Relaxed structures: TaSbO5

Hydrostatic pressure was applied to TaSbO5. The atoms and the lattice relaxed at each pressure.

TaSbO5 (I4mm), at 3 GPa, relaxed in PBEsol (VASP):
{"group": "I4mm", "cell": {"a": 5.284, "c": 9.091}, "sites": [["O", "2a", 0, 0, 0.9993], ["O", "8c", 0.249, 0.249, 0.7486], ["Sb", "2a", 0, 0, 0.2094], ["Ta", "2a", 0, 0, 0.7969]]}

TaSbO5 (I4mm), at 6 GPa, relaxed in PBEsol (VASP):
{"group": "I4mm", "cell": {"a": 5.274, "c": 8.917}, "sites": [["O", "2a", 0, 0, 0.9995], ["O", "8c", 0.2491, 0.2491, 0.7483], ["Sb", "2a", 0, 0, 0.2121], ["Ta", "2a", 0, 0, 0.7949]]}

TaSbO5 (I4mm), at 9 GPa, relaxed in PBEsol (VASP):
{"group": "I4mm", "cell": {"a": 5.268, "c": 8.727}, "sites": [["O", "2a", 0, 0, 0.9998], ["O", "8c", 0.2492, 0.2492, 0.748], ["Sb", "2a", 0, 0, 0.2155], ["Ta", "2a", 0, 0, 0.7925]]}
